Relaxed structures: MgZn3O4

In MgZn3O4, every O atom was replaced by S, Se or Te. Each began in the structure of MgZn3O4, and the atoms and the lattice relaxed within its symmetry.

MgZn3S4 (Cm), relaxed in PBEsol (GPAW):
{"group": "Cm", "cell": {"a": 14.216, "b": 3.836, "c": 6.654, "beta": 117.83}, "sites": [["Mg", "2a", 0.0011, 0, 0.3326], ["S", "2a", 0.1884, 0.5, 0.0239], ["S", "2a", 0.1943, 0, 0.5255], ["S", "2a", 0.433, 0, 0.0904], ["S", "2a", 0.4394, 0.5, 0.6156], ["Zn", "2a", 0.0016, 0.5, 0.837], ["Zn", "2a", 0.2485, 0, 0.9144], ["Zn", "2a", 0.2543, 0.5, 0.4212]]}

MgZn3Te4 (Cm), relaxed in PBEsol (GPAW):
{"group": "Cm", "cell": {"a": 16.148, "b": 4.334, "c": 7.527, "beta": 117.66}, "sites": [["Mg", "2a", 0.4977, 0.5, 0.6662], ["Te", "2a", 0.0606, 0, 0.3834], ["Te", "2a", 0.0688, 0.5, 0.9122], ["Te", "2a", 0.3046, 0.5, 0.4741], ["Te", "2a", 0.3124, 0, 0.9764], ["Zn", "2a", 0.2447, 0, 0.579], ["Zn", "2a", 0.2526, 0.5, 0.0862], ["Zn", "2a", 0.4981, 0, 0.162]]}
